Relaxed structures: Al5As3Sb2

In Al5As3Sb2, one As atom in 21 (site 1 of 3) was replaced by P or Ge. All runs used one cell of 70 atoms, in which the atoms and the lattice relaxed.

P substituting for As (site 1 of 3) in Al5As3Sb2 (R3m), 1 in 21, relaxed in r2SCAN:
{"group": "R3", "cell": {"a": 10.979, "c": 50.974}, "sites": [["Al", "3a", 0, 0, 0.0553], ["Al", "3a", 0, 0, 0.2522], ["Al", "3a", 0, 0, 0.4606], ["Al", "3a", 0, 0, 0.6588], ["Al", "3a", 0, 0, 0.8571], ["Al", "9b", 0.047, 0.8092, 0.7219], ["Al", "9b", 0.0474, 0.8101, 0.3253], ["Al", "9b", 0.0475, 0.8095, 0.1272], ["Al", "9b", 0.0476, 0.8095, 0.9202], ["Al", "9b", 0.0489, 0.8101, 0.5238], ["Al", "9b", 0.1422, 0.4285, 0.4607], ["Al", "9b", 0.1428, 0.4286, 0.0553], ["Al", "9b", 0.143, 0.4284, 0.6588], ["Al", "9b", 0.1432, 0.4284, 0.2535], ["Al", "9b", 0.1473, 0.4344, 0.8575], ["As", "3a", 0, 0, 0.007], ["As", "3a", 0, 0, 0.8088], ["As", "9b", 0.047, 0.809, 0.6736], ["As", "9b", 0.0479, 0.8096, 0.4755], ["As", "9b", 0.0491, 0.8096, 0.872], ["As", "9b", 0.1427, 0.4285, 0.007], ["As", "9b", 0.143, 0.427, 0.2053], ["As", "9b", 0.1437, 0.4297, 0.8091], ["P", "3a", 0, 0, 0.2052], ["Sb", "3a", 0, 0, 0.4084], ["Sb", "3a", 0, 0, 0.6067], ["Sb", "9b", 0.0471, 0.8107, 0.273], ["Sb", "9b", 0.0476, 0.8094, 0.0751], ["Sb", "9b", 0.1424, 0.4288, 0.4085], ["Sb", "9b", 0.1428, 0.4283, 0.6067]]}

P substituting for As (site 1 of 3) in Al5As3Sb2 (R3m), 1 in 21, relaxed in PBEsol:
{"group": "R3", "cell": {"a": 10.959, "c": 50.875}, "sites": [["Al", "3a", 0, 0, 0.1765], ["Al", "3a", 0, 0, 0.3733], ["Al", "3a", 0, 0, 0.5714], ["Al", "3a", 0, 0, 0.7698], ["Al", "3a", 0, 0, 0.968], ["Al", "9b", 0.0461, 0.2319, 0.2377], ["Al", "9b", 0.0469, 0.2382, 0.6345], ["Al", "9b", 0.0475, 0.2381, 0.04], ["Al", "9b", 0.048, 0.2383, 0.4364], ["Al", "9b", 0.0481, 0.2383, 0.8417], ["Al", "9b", 0.1425, 0.7135, 0.3733], ["Al", "9b", 0.1428, 0.7142, 0.968], ["Al", "9b", 0.1428, 0.7143, 0.175], ["Al", "9b", 0.1434, 0.7157, 0.5714], ["Al", "9b", 0.1435, 0.7141, 0.7699], ["As", "3a", 0, 0, 0.4216], ["As", "3a", 0, 0, 0.6198], ["As", "9b", 0.0473, 0.237, 0.2862], ["As", "9b", 0.0475, 0.2382, 0.0883], ["As", "9b", 0.0495, 0.2398, 0.89], ["As", "9b", 0.1422, 0.7136, 0.4217], ["As", "9b", 0.143, 0.7146, 0.6198], ["As", "9b", 0.143, 0.7159, 0.2233], ["P", "3a", 0, 0, 0.2234], ["Sb", "3a", 0, 0, 0.0201], ["Sb", "3a", 0, 0, 0.8219], ["Sb", "9b", 0.0469, 0.2378, 0.6867], ["Sb", "9b", 0.0477, 0.2384, 0.4885], ["Sb", "9b", 0.1427, 0.7143, 0.0201], ["Sb", "9b", 0.1441, 0.7137, 0.8222]]}

P substituting for As (site 1 of 3) in Al5As3Sb2 (R3m), 1 in 21, relaxed in HSE06:
{"group": "R3", "cell": {"a": 10.978, "c": 50.959}, "sites": [["Al", "3a", 0, 0, 0.0553], ["Al", "3a", 0, 0, 0.2522], ["Al", "3a", 0, 0, 0.4605], ["Al", "3a", 0, 0, 0.6588], ["Al", "3a", 0, 0, 0.8572], ["Al", "9b", 0.047, 0.8092, 0.722], ["Al", "9b", 0.0474, 0.8101, 0.3253], ["Al", "9b", 0.0475, 0.8095, 0.1272], ["Al", "9b", 0.0476, 0.8095, 0.9203], ["Al", "9b", 0.0489, 0.8101, 0.5239], ["Al", "9b", 0.1421, 0.4285, 0.4607], ["Al", "9b", 0.1428, 0.4286, 0.0553], ["Al", "9b", 0.143, 0.4284, 0.6588], ["Al", "9b", 0.1432, 0.4284, 0.2536], ["Al", "9b", 0.1475, 0.4347, 0.8575], ["As", "3a", 0, 0, 0.007], ["As", "3a", 0, 0, 0.8088], ["As", "9b", 0.047, 0.809, 0.6736], ["As", "9b", 0.0479, 0.8096, 0.4755], ["As", "9b", 0.0491, 0.8096, 0.872], ["As", "9b", 0.1427, 0.4285, 0.007], ["As", "9b", 0.143, 0.4269, 0.2053], ["As", "9b", 0.1437, 0.4297, 0.809], ["P", "3a", 0, 0, 0.2053], ["Sb", "3a", 0, 0, 0.4084], ["Sb", "3a", 0, 0, 0.6067], ["Sb", "9b", 0.0471, 0.8107, 0.273], ["Sb", "9b", 0.0476, 0.8094, 0.075], ["Sb", "9b", 0.1424, 0.4288, 0.4085], ["Sb", "9b", 0.1427, 0.4283, 0.6067]]}

Ge substituting for As (site 1 of 3) in Al5As3Sb2 (R3m), 1 in 21, relaxed in r2SCAN:
{"group": "R3", "cell": {"a": 10.965, "c": 51.243}, "sites": [["Al", "3a", 0, 0, 0.1093], ["Al", "3a", 0, 0, 0.318], ["Al", "3a", 0, 0, 0.5161], ["Al", "3a", 0, 0, 0.7143], ["Al", "3a", 0, 0, 0.9123], ["Al", "9b", 0.0462, 0.8091, 0.381], ["Al", "9b", 0.0475, 0.8105, 0.9847], ["Al", "9b", 0.0475, 0.8084, 0.7766], ["Al", "9b", 0.0478, 0.8089, 0.1828], ["Al", "9b", 0.0487, 0.8101, 0.579], ["Al", "9b", 0.1425, 0.4287, 0.516], ["Al", "9b", 0.1429, 0.4284, 0.9124], ["Al", "9b", 0.1431, 0.4278, 0.11], ["Al", "9b", 0.1432, 0.4284, 0.3178], ["Al", "9b", 0.1466, 0.4326, 0.7144], ["As", "3a", 0, 0, 0.666], ["As", "3a", 0, 0, 0.8642], ["As", "9b", 0.0469, 0.8096, 0.7288], ["As", "9b", 0.047, 0.809, 0.3327], ["As", "9b", 0.0485, 0.8103, 0.531], ["As", "9b", 0.1415, 0.4267, 0.6659], ["As", "9b", 0.1416, 0.4291, 0.0622], ["As", "9b", 0.1431, 0.4287, 0.8643], ["Ge", "3a", 0, 0, 0.062], ["Sb", "3a", 0, 0, 0.2658], ["Sb", "3a", 0, 0, 0.464], ["Sb", "9b", 0.0474, 0.8103, 0.131], ["Sb", "9b", 0.0475, 0.8096, 0.9325], ["Sb", "9b", 0.1427, 0.4287, 0.4639], ["Sb", "9b", 0.1437, 0.4283, 0.2657]]}

Ge substituting for As (site 1 of 3) in Al5As3Sb2 (R3m), 1 in 21, relaxed in PBEsol:
{"group": "R3", "cell": {"a": 10.942, "c": 51.157}, "sites": [["Al", "3a", 0, 0, 0.1428], ["Al", "3a", 0, 0, 0.3411], ["Al", "3a", 0, 0, 0.5391], ["Al", "3a", 0, 0, 0.7479], ["Al", "3a", 0, 0, 0.9449], ["Al", "9b", 0.047, 0.2379, 0.0079], ["Al", "9b", 0.0474, 0.2344, 0.8094], ["Al", "9b", 0.0479, 0.2383, 0.6115], ["Al", "9b", 0.0483, 0.2383, 0.206], ["Al", "9b", 0.0489, 0.239, 0.4139], ["Al", "9b", 0.1416, 0.7142, 0.7472], ["Al", "9b", 0.1421, 0.7145, 0.3409], ["Al", "9b", 0.1423, 0.7125, 0.1428], ["Al", "9b", 0.1435, 0.7156, 0.9448], ["Al", "9b", 0.144, 0.7142, 0.539], ["As", "3a", 0, 0, 0.1912], ["As", "3a", 0, 0, 0.993], ["As", "9b", 0.0456, 0.2377, 0.4617], ["As", "9b", 0.0477, 0.2379, 0.6595], ["As", "9b", 0.0482, 0.2402, 0.8579], ["As", "9b", 0.1422, 0.7135, 0.1911], ["As", "9b", 0.1429, 0.7135, 0.7951], ["As", "9b", 0.1437, 0.7154, 0.9929], ["Ge", "3a", 0, 0, 0.7952], ["Sb", "3a", 0, 0, 0.3931], ["Sb", "3a", 0, 0, 0.5913], ["Sb", "9b", 0.0473, 0.2379, 0.0599], ["Sb", "9b", 0.049, 0.2384, 0.2581], ["Sb", "9b", 0.143, 0.7142, 0.5912], ["Sb", "9b", 0.1439, 0.714, 0.3927]]}

Ge substituting for As (site 1 of 3) in Al5As3Sb2 (R3m), 1 in 21, relaxed in HSE06:
{"group": "R3", "cell": {"a": 10.966, "c": 51.23}, "sites": [["Al", "3a", 0, 0, 0.1094], ["Al", "3a", 0, 0, 0.3179], ["Al", "3a", 0, 0, 0.516], ["Al", "3a", 0, 0, 0.7143], ["Al", "3a", 0, 0, 0.9123], ["Al", "9b", 0.0461, 0.809, 0.381], ["Al", "9b", 0.0475, 0.8105, 0.9847], ["Al", "9b", 0.0477, 0.8085, 0.7767], ["Al", "9b", 0.0478, 0.8088, 0.1828], ["Al", "9b", 0.0487, 0.8101, 0.579], ["Al", "9b", 0.1425, 0.4287, 0.516], ["Al", "9b", 0.1429, 0.4284, 0.9124], ["Al", "9b", 0.1431, 0.4277, 0.11], ["Al", "9b", 0.1433, 0.4284, 0.3177], ["Al", "9b", 0.1462, 0.4322, 0.7144], ["As", "3a", 0, 0, 0.666], ["As", "3a", 0, 0, 0.8642], ["As", "9b", 0.0469, 0.8096, 0.7288], ["As", "9b", 0.0469, 0.809, 0.3327], ["As", "9b", 0.0486, 0.8103, 0.531], ["As", "9b", 0.1414, 0.4266, 0.6659], ["As", "9b", 0.1416, 0.4291, 0.0622], ["As", "9b", 0.143, 0.4287, 0.8643], ["Ge", "3a", 0, 0, 0.0621], ["Sb", "3a", 0, 0, 0.2658], ["Sb", "3a", 0, 0, 0.464], ["Sb", "9b", 0.0474, 0.8103, 0.1311], ["Sb", "9b", 0.0476, 0.8097, 0.9325], ["Sb", "9b", 0.1427, 0.4287, 0.4639], ["Sb", "9b", 0.1437, 0.4283, 0.2657]]}
